Relaxed structures: ZrTiGe2Si2

The amount of Al in ZrTiGe2Si2 was varied, by putting it in place of one Si atom (10-fold site) in cells of 36, 24 and 12 atoms. In each cell the atoms and the lattice relaxed.

Al substituting for Si (10-fold site) in ZrTiGe2Si2 (C2), 8.33% Al, relaxed in PBEsol:
36
Lattice="0 8.5832 0 -7.5365 4.2916 -0.0092 -2.5013 -4.2916 8.8647" pbc="T T T"
Si -2.505 2.888 0.001
Zr -5.024 4.223 -0.006
Zr -0.04 4.33 0.005
Ge -2.563 5.718 0.011
Al -5.024 7.158 -0.006
Ge -5.024 9.959 -0.006
Ti -1.252 2.144 2.21
Ti -6.273 2.165 2.206
Ge -3.757 3.507 2.222
Si -6.247 5.074 2.193
Si -1.265 5.06 2.221
Ge -6.282 7.822 2.215
Ge -1.247 7.808 2.213
Si -3.777 9.296 2.202
Ti -3.735 6.436 2.279
Si -2.507 -1.394 4.431
Zr -5.024 0.019 4.441
Ge -2.507 1.401 4.431
Si -5.021 2.893 4.439
Zr -7.526 4.31 4.412
Zr -2.507 4.309 4.431
Ge -5.021 5.698 4.44
Si -7.529 7.184 4.414
Ge -7.529 9.99 4.413
Ge -3.766 -0.775 6.649
Ti -8.815 2.144 6.574
Ge -6.269 3.531 6.638
Si -3.749 5.06 6.641
Ti -6.277 6.457 6.646
Ge -8.793 7.799 6.63
Si -6.303 0.782 6.659
Ti -3.761 2.144 6.651
Si -8.773 5.004 6.651
Ge -9.987 1.426 8.841
Si -2.508 2.888 8.861
Zr -4.973 4.33 8.856

Al substituting for Si (10-fold site) in ZrTiGe2Si2 (C2), 12.5% Al, relaxed in PBEsol:
24
Lattice="5.0242 4.2944 -4.4292 5.0242 -4.2944 -4.4292 -5.0402 -4.2944 -4.4474" pbc="T T T"
Ge 3.761 -5.047 -11.1
Ge 0.03 -7.158 -8.895
Al 2.5 -5.72 -8.872
Zr 5.055 -4.258 -8.883
Ge 2.5 -2.921 -8.872
Si -0.016 -1.396 -8.855
Si 5.017 -1.396 -8.889
Zr 2.5 -0.064 -8.872
Ti -1.273 -6.428 -6.666
Si 3.761 -3.58 -6.67
Ti 6.241 -2.153 -6.714
Si 1.27 0.786 -6.685
Ge 1.239 -5.047 -6.644
Si -1.294 -3.509 -6.63
Ti 1.249 -2.133 -6.649
Ge 3.765 -0.788 -6.643
Si 6.279 0.714 -6.627
Ti 3.8 2.141 -6.583
Zr 2.508 -4.265 -4.434
Ge -0.054 -2.864 -4.419
Si 2.508 -1.41 -4.434
Zr 4.985 0.036 -4.413
Ge 2.508 1.421 -4.434
Ge 1.252 -0.788 -2.224

Al substituting for Si (10-fold site) in ZrTiGe2Si2 (C2), 25% Al, relaxed in PBEsol:
12
Lattice="-5.0447 0 -0.0143 0.0125 -4.3056 4.4562 0.0125 4.3056 4.4562" pbc="T T T"
Ge -1.245 -0.767 2.22
Si -3.758 0.743 2.205
Ti -1.224 2.148 2.289
Al -2.51 -1.435 4.449
Ge -2.51 1.392 4.449
Zr -2.51 4.259 4.449
Ge 0.013 -2.838 4.456
Zr 0.013 0.066 4.456
Si 0.013 2.918 4.456
Ti -3.796 2.148 6.609
Ge -3.775 -0.767 6.678
Si -1.262 0.743 6.693
